AuNiCu4Ga4 (P4mm)

This crystal was derived from PtNiCu4Ga4 (P4mm; itself made from NiCu2Al2 by substitution) by replacing Pt by Au.

How was it computed?
The geometry is from PBEsol (VASP, 500 eV cutoff) under symmetry constraints. Values from the machine-learned potential SevenNet-0 follow a separate relaxation.

Computing times, on virtual CPUs of a shared server
Method | k-points | One run
PBEsol (VASP) | 11×11×3 | 2.5 min on 4 CPUs
r2SCAN (VASP) | 11×11×3 | 5.4 min on 8 CPUs
SevenNet-0 | n/a | under 1 s on 1 CPU
One run is the wall time to compute the 10-atom cell from scratch, at fixed geometry with those k-points, plus any analysis of its bands, orbitals and charges, which differs between methods.

A machine-learned potential finds that this structure, once disturbed, distorts and gains at least 27 meV per atom. The density of states is a broadened average over interpolated bands, and can be 20% or more from the value at the Fermi level itself. The properties listed below are for a state with no moment on Ni. A review of the runs doubts the density of states, as the k-mesh, or the interpolation on it, may be too coarse.

Where are the atoms?
{"space_group": "P4mm (No. 99)", "abc_angstrom": [3.163, 3.163, 13.506], "angles": [90, 90, 90], "sites": [["Ni", "1a", 0, 0, 0.7934], ["Cu", "1b", 0.5, 0.5, 0.3129], ["Cu", "1b", 0.5, 0.5, 0.5075], ["Cu", "1b", 0.5, 0.5, 0.7019], ["Cu", "1b", 0.5, 0.5, 0.8819], ["Ga", "1a", 0, 0, 0.9716], ["Ga", "1a", 0, 0, 0.2106], ["Ga", "1a", 0, 0, 0.4113], ["Ga", "1a", 0, 0, 0.6138], ["Au", "1b", 0.5, 0.5, 0.0951]]}

What does the calculation predict?
Formation energy (eV/atom): PBEsol gives −0.050, SevenNet-0 gives −0.065
Volume per atom (Å³): PBEsol gives 13.51, SevenNet-0 gives 14.11
Density of states at E_F (states/eV per atom): PBEsol gives 0.36

It has no band gap in PBEsol.

What is known of its stability?
At 0 K, SevenNet-0 finds it unstable, with imaginary vibration in a supercell of 40 atoms (down to 62i cm⁻¹).